Relaxed structures: Zr2Ta2CoIrSi4

In Zr2Ta2CoIrSi4, every Ta atom was replaced by Ti, Nb or Hf. Each began in the structure of Zr2Ta2CoIrSi4, and the atoms and the lattice relaxed within its symmetry.

Zr2Ta2CoIrSi4 (C222), spin-polarized, relaxed in r2SCAN (our DFT code):
{"group": "C222", "cell": {"a": 5.47, "b": 10.86, "c": 5.457}, "sites": [["Co", "2a", 0, 0, 0], ["Ir", "2c", 0, 0.5, 0.5], ["Si", "8l", 0.2408, 0.1449, 0.2406], ["Ta", "2b", 0, 0.5, 0], ["Ta", "2d", 0, 0, 0.5], ["Zr", "4k", 0.25, 0.25, 0.7425]]}

Zr2Ta2CoIrSi4 (C222), spin-polarized, relaxed in BEEF-vdW (VASP):
{"group": "C222", "cell": {"a": 5.493, "b": 10.869, "c": 5.484}, "sites": [["Co", "2a", 0, 0, 0], ["Ir", "2c", 0, 0.5, 0.5], ["Si", "8l", 0.2367, 0.1452, 0.2366], ["Ta", "2b", 0, 0.5, 0], ["Ta", "2d", 0, 0, 0.5], ["Zr", "4k", 0.25, 0.25, 0.7406]]}

Zr2Ta2CoIrSi4 (C222), spin-polarized, relaxed in HSE12s (our DFT code) (doubtful):
{"group": "C222", "cell": {"a": 5.472, "b": 10.874, "c": 5.493}, "sites": [["Co", "2c", 0, 0.5, 0.5], ["Ir", "2a", 0, 0, 0], ["Si", "8l", 0.2492, 0.355, 0.2516], ["Ta", "2b", 0, 0.5, 0], ["Ta", "2d", 0, 0, 0.5], ["Zr", "4k", 0.25, 0.25, 0.7593]]}

Zr2Ti2CoIrSi4 (C222), spin-polarized, relaxed in PBEsol (our DFT code):
{"group": "C222", "cell": {"a": 5.394, "b": 10.547, "c": 5.392}, "sites": [["Co", "2a", 0, 0, 0], ["Ir", "2c", 0, 0.5, 0.5], ["Si", "8l", 0.2371, 0.1417, 0.2377], ["Ti", "2b", 0, 0.5, 0], ["Ti", "2d", 0, 0, 0.5], ["Zr", "4k", 0.25, 0.25, 0.7424]]}

Zr2Ti2CoIrSi4 (C222), spin-polarized, relaxed in BEEF-vdW (VASP):
{"group": "C222", "cell": {"a": 5.444, "b": 10.656, "c": 5.441}, "sites": [["Co", "2a", 0, 0, 0], ["Ir", "2c", 0, 0.5, 0.5], ["Si", "8l", 0.2383, 0.1425, 0.2386], ["Ti", "2b", 0, 0.5, 0], ["Ti", "2d", 0, 0, 0.5], ["Zr", "4k", 0.25, 0.25, 0.7432]]}

Zr2Ti2CoIrSi4 (C222), spin-polarized, relaxed in HSE06 (our DFT code):
{"group": "C222", "cell": {"a": 5.413, "b": 10.68, "c": 5.411}, "sites": [["Co", "2a", 0, 0, 0], ["Ir", "2c", 0, 0.5, 0.5], ["Si", "8l", 0.2419, 0.1428, 0.2426], ["Ti", "2b", 0, 0.5, 0], ["Ti", "2d", 0, 0, 0.5], ["Zr", "4k", 0.25, 0.25, 0.7477]]}

Zr2Ti2CoIrSi4 (C222), spin-polarized, relaxed in HSE12s (our DFT code):
{"group": "C222", "cell": {"a": 5.409, "b": 10.734, "c": 5.408}, "sites": [["Co", "2a", 0, 0, 0], ["Ir", "2c", 0, 0.5, 0.5], ["Si", "8l", 0.2446, 0.1436, 0.2456], ["Ti", "2b", 0, 0.5, 0], ["Ti", "2d", 0, 0, 0.5], ["Zr", "4k", 0.25, 0.25, 0.7493]]}

Zr2Nb2CoIrSi4 (C222), spin-polarized, relaxed in PBEsol (our DFT code):
{"group": "C222", "cell": {"a": 5.446, "b": 10.757, "c": 5.434}, "sites": [["Co", "2a", 0, 0, 0], ["Ir", "2c", 0, 0.5, 0.5], ["Nb", "2b", 0, 0.5, 0], ["Nb", "2d", 0, 0, 0.5], ["Si", "8l", 0.2357, 0.1442, 0.2356], ["Zr", "4k", 0.25, 0.25, 0.7388]]}

Zr2Nb2CoIrSi4 (C222), spin-polarized, relaxed in BEEF-vdW (VASP):
{"group": "C222", "cell": {"a": 5.499, "b": 10.843, "c": 5.495}, "sites": [["Co", "2a", 0, 0, 0], ["Ir", "2c", 0, 0.5, 0.5], ["Nb", "2b", 0, 0.5, 0], ["Nb", "2d", 0, 0, 0.5], ["Si", "8l", 0.238, 0.1448, 0.2379], ["Zr", "4k", 0.25, 0.25, 0.7402]]}

Zr2Nb2CoIrSi4 (C222), spin-polarized, relaxed in HSE06 (our DFT code) (doubtful):
{"group": "C222", "cell": {"a": 5.489, "b": 10.813, "c": 5.5}, "sites": [["Co", "2a", 0, 0, 0], ["Ir", "2c", 0, 0.5, 0.5], ["Nb", "2b", 0, 0.5, 0], ["Nb", "2d", 0, 0, 0.5], ["Si", "8l", 0.2476, 0.1442, 0.2472], ["Zr", "4k", 0.25, 0.25, 0.7405]]}

Zr2Nb2CoIrSi4 (C222), spin-polarized, relaxed in HSE12s (our DFT code) (doubtful):
{"group": "C222", "cell": {"a": 5.492, "b": 10.833, "c": 5.502}, "sites": [["Co", "2c", 0, 0.5, 0.5], ["Ir", "2a", 0, 0, 0], ["Nb", "2b", 0, 0.5, 0], ["Nb", "2d", 0, 0, 0.5], ["Si", "8l", 0.2499, 0.3555, 0.2503], ["Zr", "4k", 0.25, 0.25, 0.7594]]}

Zr2Hf2CoIrSi4 (C222), spin-polarized, relaxed in PBEsol (our DFT code):
{"group": "C222", "cell": {"a": 5.491, "b": 11.001, "c": 5.478}, "sites": [["Co", "2a", 0, 0, 0], ["Hf", "2b", 0, 0.5, 0], ["Hf", "2d", 0, 0, 0.5], ["Ir", "2c", 0, 0.5, 0.5], ["Si", "8l", 0.2338, 0.1471, 0.2347], ["Zr", "4k", 0.25, 0.25, 0.7407]]}

Zr2Hf2CoIrSi4 (C222), spin-polarized, relaxed in BEEF-vdW (VASP):
{"group": "C222", "cell": {"a": 5.543, "b": 11.135, "c": 5.529}, "sites": [["Co", "2a", 0, 0, 0], ["Hf", "2b", 0, 0.5, 0], ["Hf", "2d", 0, 0, 0.5], ["Ir", "2c", 0, 0.5, 0.5], ["Si", "8l", 0.2352, 0.148, 0.2357], ["Zr", "4k", 0.25, 0.25, 0.7422]]}

Zr2Hf2CoIrSi4 (C222), spin-polarized, relaxed in HSE06 (our DFT code):
{"group": "C222", "cell": {"a": 5.53, "b": 11.128, "c": 5.52}, "sites": [["Co", "2a", 0, 0, 0], ["Hf", "2b", 0, 0.5, 0], ["Hf", "2d", 0, 0, 0.5], ["Ir", "2c", 0, 0.5, 0.5], ["Si", "8l", 0.2408, 0.148, 0.2412], ["Zr", "4k", 0.25, 0.25, 0.7465]]}

Zr2Hf2CoIrSi4 (C222), spin-polarized, relaxed in HSE12s (our DFT code):
{"group": "C222", "cell": {"a": 5.531, "b": 11.163, "c": 5.524}, "sites": [["Co", "2a", 0, 0, 0], ["Hf", "2b", 0, 0.5, 0], ["Hf", "2d", 0, 0, 0.5], ["Ir", "2c", 0, 0.5, 0.5], ["Si", "8l", 0.2437, 0.1484, 0.2441], ["Zr", "4k", 0.25, 0.25, 0.7462]]}

Zr2Hf2CoIrSi4 (C222), held on the lattice of Zr2Ta2CoIrSi4, spin-polarized, relaxed in r2SCAN (our DFT code):
{"group": "C222", "cell": {"a": 5.47, "b": 10.859, "c": 5.457}, "sites": [["Co", "2a", 0, 0, 0], ["Hf", "2b", 0, 0.5, 0], ["Hf", "2d", 0, 0, 0.5], ["Ir", "2c", 0, 0.5, 0.5], ["Si", "8l", 0.2366, 0.1473, 0.2371], ["Zr", "4k", 0.25, 0.25, 0.7433]]}

Zr2Hf2CoIrSi4 (C222), held on the lattice of Zr2Ta2CoIrSi4, spin-polarized, relaxed in PBEsol (our DFT code):
{"group": "C222", "cell": {"a": 5.438, "b": 10.784, "c": 5.421}, "sites": [["Co", "2a", 0, 0, 0], ["Hf", "2b", 0, 0.5, 0], ["Hf", "2d", 0, 0, 0.5], ["Ir", "2c", 0, 0.5, 0.5], ["Si", "8l", 0.2324, 0.147, 0.2335], ["Zr", "4k", 0.25, 0.25, 0.7389]]}

Zr2Hf2CoIrSi4 (C222), held on the lattice of Zr2Ta2CoIrSi4, spin-polarized, relaxed in BEEF-vdW (VASP):
{"group": "C222", "cell": {"a": 5.493, "b": 10.868, "c": 5.484}, "sites": [["Co", "2a", 0, 0, 0], ["Hf", "2b", 0, 0.5, 0], ["Hf", "2d", 0, 0, 0.5], ["Ir", "2c", 0, 0.5, 0.5], ["Si", "8l", 0.2337, 0.1477, 0.2345], ["Zr", "4k", 0.25, 0.25, 0.7401]]}

Zr2Hf2CoIrSi4 (C222), held on the lattice of Zr2Ta2CoIrSi4, spin-polarized, relaxed in HSE06 (our DFT code):
{"group": "C222", "cell": {"a": 5.475, "b": 10.851, "c": 5.485}, "sites": [["Co", "2a", 0, 0, 0], ["Hf", "2b", 0, 0.5, 0], ["Hf", "2d", 0, 0, 0.5], ["Ir", "2c", 0, 0.5, 0.5], ["Si", "8l", 0.2394, 0.1475, 0.2401], ["Zr", "4k", 0.25, 0.25, 0.7454]]}

Zr2Hf2CoIrSi4 (C222), held on the lattice of Zr2Ta2CoIrSi4, spin-polarized, relaxed in HSE12s (our DFT code):
{"group": "C222", "cell": {"a": 5.472, "b": 10.874, "c": 5.493}, "sites": [["Co", "2a", 0, 0, 0], ["Hf", "2b", 0, 0.5, 0], ["Hf", "2d", 0, 0, 0.5], ["Ir", "2c", 0, 0.5, 0.5], ["Si", "8l", 0.2425, 0.1479, 0.243], ["Zr", "4k", 0.25, 0.25, 0.746]]}
